Relaxed structures: MnSe

One point defect at a time was put into MnSe: Se vacancy; Mn vacancy. The perfect cell has 28 atoms. Its lattice was held, and the atoms relaxed.

A neutral Mn vacancy in MnSe (R-3m), 28-atom cell, spin-polarized, relaxed in PBEsol (GPAW):
{"group": "R-3", "cell": {"a": 9.932, "c": 18.284}, "sites": [["Mn", "3b", 0, 0, 0.5], ["Mn", "18f", 0.0411, 0.8028, 0.1657], ["Mn", "18f", 0.0577, 0.8092, 0.6702], ["Se", "6c", 0, 0, 0.2499], ["Se", "18f", 0.0418, 0.8017, 0.9135], ["Se", "18f", 0.0486, 0.8119, 0.4154]]}
